Crystal record: Mg2Sm6Fe3Al (P63cm)

The starting structure is that of Ce2RuAl (P63cm), with Ce replaced by Sm, Ru replaced by Fe, and the Al on one of its sites replaced by Mg.

Method
VASP relaxed the atoms and the lattice in PBE, with PBE PAW potentials (Mg, Al, Fe_pv, Sm_3), a 520 eV cutoff, Gaussian smearing of 0.1 eV and 4×4×3 k-points along the computed cell's own vectors. The spins are collinear and spin–orbit coupling is left out, so no moment has an orbital part. An atom's moment is the part within a sphere round it, so the atoms' moments needn't add up to the cell's. In a test, such moments on V to Ni lay typically 0.2 to 0.4 μB from measured ordered moments. In a test, a search of spin orders like the one below ended with antiparallel spins for three in four known antiferromagnets, and with parallel ones for seven in eight ferromagnets.

Computing times, on virtual CPUs of a shared Intel Xeon server
Method | k-points | Work | Runs | Total CPU time
PBE (VASP) | 4×4×3 | 1 cell of 24 atoms, relaxed | 6 | 5.3 h
A total includes any relaxation, mostly from another method's geometry, and further runs for band edges, spin states, other properties or references, whose cells and meshes can differ.

The 4f electrons of Sm are frozen in the core, as in Sm³⁺, so no computed moment includes theirs. By Hund's rules the free ion has 0.71 μB, from spin and orbit together, and a crystal's field can lower that. The PBE formation energy is against the pure elements, each relaxed by the same method, and has no fitted corrections. In a test on known compounds, such values lay typically 0.05 eV per atom from measured enthalpies, and over 0.18 in one case of ten.

Structure
The crystal is hexagonal (P63cm). Its 24-atom cell in POSCAR format:
Mg2Sm6Fe3Al
1.0
8.294 0 0
-4.147 7.1828 0
0 0 9.499
Mg Al Fe Sm
4 2 6 12
Direct
0.6667 0.3333 0.2751
0.3333 0.6667 0.2751
0.3333 0.6667 0.7751
0.6667 0.3333 0.7751
0 0 0.4181
0 0 0.9181
0 0.3136 0.3389
0.3136 0 0.3389
0.6864 0.6864 0.3389
0 0.6864 0.8389
0.6864 0 0.8389
0.3136 0.3136 0.8389
0 0.5996 0.4994
0.5996 0 0.4994
0.4004 0.4004 0.4994
0 0.4004 0.9994
0.4004 0 0.9994
0.5996 0.5996 0.9994
0 0.7464 0.1772
0.7464 0 0.1772
0.2536 0.2536 0.1772
0 0.2536 0.6772
0.2536 0 0.6772
0.7464 0.7464 0.6772

Spin moments in μB, without the 4f electrons of Sm, in the same order of atoms:
PBE: −0.01 −0.01 −0.01 −0.01 0.00 0.00 1.97 1.97 1.97 1.97 1.97 1.97 −0.16 −0.16 −0.16 −0.16 −0.16 −0.16 −0.16 −0.16 −0.16 −0.16 −0.16 −0.16

Results
Property | Method and value
Net spin moment of the 24-atom cell, without the 4f electrons of Sm | PBE gives 8.74 μB
Formation energy | PBE gives 0.060 eV/atom
Volume | PBE gives 23.58 Å³ per atom

In PBE the state given has parallel spins, and no gap or one of under 0.1 eV. Its spins started with sizes of 3 μB on Fe. The crystal was first relaxed from a start with parallel spins, and two other patterns of signs were then tried at that geometry. The first state is the one given. The nearest other had antiparallel spins that cancel, and lay 2 meV per atom of Fe above it. So small a difference leaves the true order open. The relaxation kept the symmetry of the atoms and their starting spins. Any distortions of under 0.02 Å were then averaged out.

As the formation energy is positive, the crystal is unstable against its elements in this method.